Relaxed structures: HfZr2TiS8

In HfZr2TiS8, every Ti atom was replaced by Si, Ge or Nb. Each began in the structure of HfZr2TiS8, and the atoms and the lattice relaxed within its symmetry.

HfZr2SiS8 (Pmm2), held on the lattice of HfZr2TiS8, relaxed in PBEsol (VASP):
{"group": "Pmm2", "cell": {"a": 4.607, "b": 6.178, "c": 7.931}, "sites": [["Hf", "1a", 0, 0, 0.5133], ["S", "2g", 0, 0.2649, 0.2529], ["S", "2g", 0, 0.2724, 0.7475], ["S", "2h", 0.5, 0.2343, 0.5139], ["S", "2h", 0.5, 0.2386, 0.986], ["Si", "1d", 0.5, 0.5, 0.7513], ["Zr", "1a", 0, 0, 0.9843], ["Zr", "1d", 0.5, 0.5, 0.2504]]}
